Relaxed structures: SnGeSi10

In SnGeSi10, one Si atom in 20 (site 7 of 10) was replaced by Al, Co or As. All runs used one cell of 24 atoms, in which the atoms and the lattice relaxed.

Al substituting for Si (site 7 of 10) in SnGeSi10 (Pmm2), 1 in 20, relaxed in r2SCAN:
24
Lattice="-3.9179 3.9316 0 -3.9179 -3.9316 0 3.9179 0 16.8569" pbc="T T T"
Si -1.959 -1.966 0.21
Si -1.959 1.966 0.262
Si -3.906 -1.966 1.555
Si -3.93 1.966 1.555
Ge -3.918 0 2.955
Ge 0 0 2.955
Si -5.877 -0.01 4.346
Si -1.959 0.01 4.346
Si -1.959 -1.966 5.663
Si -1.959 1.966 5.703
Si -3.896 -1.966 7.025
Si -3.94 1.966 7.025
Si -3.918 0 8.37
Si 0 0 8.37
Si -1.959 0.041 9.706
Si 1.959 -0.041 9.706
Al -1.959 -1.966 11.089
Si -1.959 1.966 11.077
Si 0.054 -1.966 12.497
Si -0.054 1.966 12.497
Si -3.918 0 13.798
Si 0 0 13.798
Sn -1.959 -0.028 15.459
Sn 1.959 0.028 15.459

Al substituting for Si (site 7 of 10) in SnGeSi10 (Pmm2), 1 in 20, relaxed in PBEsol:
24
Lattice="-3.9093 3.9232 0 -3.9093 -3.9232 0 3.9093 0 16.8178" pbc="T T T"
Si -1.955 -1.962 0.203
Si -1.955 1.962 0.266
Si -3.893 -1.962 1.551
Si -3.925 1.962 1.551
Ge -3.909 0 2.949
Ge 0 0 2.949
Si -5.864 -0.013 4.34
Si -1.955 0.013 4.34
Si -1.955 -1.962 5.65
Si -1.955 1.962 5.698
Si -3.885 -1.962 7.011
Si -3.934 1.962 7.011
Si -3.909 0 8.352
Si 0 0 8.352
Si -1.955 0.041 9.684
Si 1.955 -0.041 9.684
Si -1.955 1.962 11.049
Al -1.955 -1.962 11.064
Si 0.056 -1.962 12.464
Si -0.056 1.962 12.464
Si -3.909 0 13.763
Si 0 0 13.763
Sn -1.955 -0.033 15.42
Sn 1.955 0.033 15.42

Co substituting for Si (site 7 of 10) in SnGeSi10 (Pmm2), 1 in 20, relaxed in r2SCAN:
24
Lattice="-3.9071 3.9133 0 -3.9071 -3.9133 0 3.9071 0 16.5051" pbc="T T T"
Si -1.954 -1.957 0.182
Si -1.954 1.957 0.155
Si -3.915 -1.957 1.487
Si -3.899 1.957 1.487
Ge -3.907 0 2.883
Ge 0 0 2.883
Si -5.861 0.007 4.277
Si -1.954 -0.007 4.277
Si -1.954 -1.957 5.629
Si -1.954 1.957 5.601
Si -3.925 -1.957 6.959
Si -3.89 1.957 6.959
Si -3.907 0 8.306
Si 0 0 8.306
Si -1.954 -0.083 9.654
Si 1.954 0.083 9.654
Co -1.954 -1.957 10.89
Si -1.954 1.957 10.858
Si -0.064 -1.957 12.095
Si 0.064 1.957 12.095
Si -3.907 0 13.408
Si 0 0 13.408
Sn -1.954 0.018 15.05
Sn 1.954 -0.018 15.05

Co substituting for Si (site 7 of 10) in SnGeSi10 (Pmm2), 1 in 20, relaxed in PBEsol:
24
Lattice="-3.8981 3.9063 0 -3.8981 -3.9063 0 3.8981 0 16.4365" pbc="T T T"
Si -1.949 1.953 0.144
Si -1.949 -1.953 0.18
Si -3.909 -1.953 1.479
Si -3.888 1.953 1.479
Ge -3.898 0 2.874
Ge 0 0 2.874
Si -5.847 0.009 4.268
Si -1.949 -0.009 4.268
Si -1.949 -1.953 5.619
Si -1.949 1.953 5.583
Si -3.919 -1.953 6.941
Si -3.878 1.953 6.941
Si -3.898 0 8.282
Si 0 0 8.282
Si -1.949 -0.098 9.628
Si 1.949 0.098 9.628
Co -1.949 -1.953 10.845
Si -1.949 1.953 10.807
Si -0.074 -1.953 12.026
Si 0.074 1.953 12.026
Si -3.898 0 13.335
Si 0 0 13.335
Sn -1.949 0.021 14.978
Sn 1.949 -0.021 14.978

As substituting for Si (site 7 of 10) in SnGeSi10 (Pmm2), 1 in 20, relaxed in r2SCAN:
24
Lattice="-3.9441 3.9257 0 -3.9441 -3.9257 0 3.9441 0 16.6396" pbc="T T T"
Si -1.972 -1.963 0.207
Si -1.972 1.963 0.221
Si -3.942 -1.963 1.519
Si -3.946 1.963 1.519
Ge -3.944 0 2.912
Ge 0 0 2.912
Si -5.916 -0.003 4.295
Si -1.972 0.003 4.295
Si -1.972 -1.963 5.624
Si -1.972 1.963 5.624
Si -3.947 -1.963 6.951
Si -3.941 1.963 6.951
Si -3.944 0 8.282
Si 0 0 8.282
Si -1.972 0.046 9.579
Si 1.972 -0.046 9.579
As -1.972 -1.963 10.968
Si -1.972 1.963 10.956
Si 0.071 -1.963 12.324
Si -0.071 1.963 12.324
Si -3.944 0 13.62
Si 0 0 13.62
Sn -1.972 -0.004 15.234
Sn 1.972 0.004 15.234

As substituting for Si (site 7 of 10) in SnGeSi10 (Pmm2), 1 in 20, relaxed in PBEsol:
24
Lattice="-3.9312 3.9229 0 -3.9312 -3.9229 0 3.9312 0 16.5973" pbc="T T T"
Si -1.966 -1.961 0.209
Si -1.966 1.961 0.218
Si -3.93 -1.961 1.517
Si -3.932 1.961 1.517
Ge -3.931 0 2.905
Ge 0 0 2.905
Si -5.897 -0.003 4.289
Si -1.966 0.003 4.289
Si -1.966 -1.961 5.611
Si -1.966 1.961 5.611
Si -3.934 -1.961 6.934
Si -3.928 1.961 6.934
Si -3.931 0 8.257
Si 0 0 8.257
Si -1.966 0.049 9.554
Si 1.966 -0.049 9.554
As -1.966 -1.961 10.932
Si -1.966 1.961 10.924
Si 0.064 -1.961 12.295
Si -0.064 1.961 12.295
Si -3.931 0 13.584
Si 0 0 13.584
Sn -1.966 -0.002 15.197
Sn 1.966 0.002 15.197
